Relaxed structures: InGaAlP3

In InGaAlP3, one Ga atom in 4 was replaced by Zn, Cd or Sn. All runs used one cell of 24 atoms, in which the atoms and the lattice relaxed.

Zn substituting for Ga in InGaAlP3 (C2221), 1 in 4, relaxed in PBEsol:
24
Lattice="0.022 -7.8745 -0.0046 7.8742 -0.022 0.0035 1.9668 1.9681 8.4415" pbc="T T T"
In 0.023 -3.919 0.001
In 0.009 -0.02 0.018
In 3.924 -0.029 0.011
P 3.952 -5.912 1.562
P 7.893 -5.927 1.566
P 3.964 -1.984 1.576
P 7.861 -1.996 1.581
Al 1.975 -1.972 2.845
Ga 1.985 -5.909 2.884
Al 5.923 -5.92 2.906
Zn 5.91 -1.981 2.894
P 1.975 -3.938 4.212
P 5.929 -3.94 4.206
P 1.971 -0.006 4.216
P 5.907 -0.027 4.211
Ga 7.871 -3.966 5.547
Al 3.966 -3.948 5.53
Ga 3.956 0.005 5.538
Al 7.86 -0.012 5.556
P 3.944 -1.974 6.85
P 3.95 -5.909 6.866
P 7.9 -5.92 6.891
P 7.887 -1.996 6.874
In 5.904 -1.96 8.439

Cd substituting for Ga in InGaAlP3 (C2221), 1 in 4, relaxed in PBEsol:
24
Lattice="0.0298 -7.922 -0.0093 7.921 -0.0298 0.0092 1.9826 1.983 8.5017" pbc="T T T"
In 0.018 0.006 0.038
P 3.886 -1.998 1.484
P 8.016 -2.037 1.51
P 3.981 -5.95 1.57
P 7.95 -5.963 1.589
Al 5.965 -5.96 2.912
Ga 2.006 -5.945 2.899
Al 1.992 -1.985 2.88
Cd 5.94 -1.99 2.916
P 1.992 -3.966 4.231
P 1.984 -0.001 4.247
P 5.983 -4.071 4.321
P 5.948 0.071 4.341
Al 3.975 -3.98 5.56
Ga 7.954 -4.012 5.616
Ga 3.957 0.027 5.605
Al 7.934 -0.002 5.633
P 3.957 -5.921 6.916
P 3.977 -1.998 6.865
P 7.944 -2.018 6.926
P 7.979 -5.96 6.978
In 5.94 -5.94 8.475
In 2.027 -1.994 8.467
In 5.932 -2.002 8.468

Sn substituting for Ga in InGaAlP3 (C2221), 1 in 4, relaxed in PBEsol:
24
Lattice="-0.0103 -7.9767 0.0019 8.0164 0.0103 -0.0002 2.0065 1.9948 8.4054" pbc="T T T"
P 3.857 -1.997 1.468
P 8.166 -1.986 1.466
P 3.993 -5.973 1.566
P 8.016 -5.963 1.568
Al 6.007 -5.976 2.845
Sn 6.017 -1.989 2.845
Ga 1.994 -5.979 2.868
Al 1.999 -1.994 2.905
P 1.984 -3.999 4.205
P 2.002 0.014 4.209
P 6.015 -4.108 4.293
P 6.016 0.131 4.295
Al 3.976 -4.003 5.521
Ga 8.037 -3.998 5.57
Ga 3.981 0.021 5.55
Al 8.041 0.027 5.566
P 3.991 -5.964 6.839
P 4.005 -2.004 6.801
P 8.017 -5.974 6.889
P 8.015 -1.985 6.85
In 2.019 -5.944 8.399
In 5.981 -5.945 8.382
In 2.025 -2.027 8.367
In 5.987 -2.026 8.365
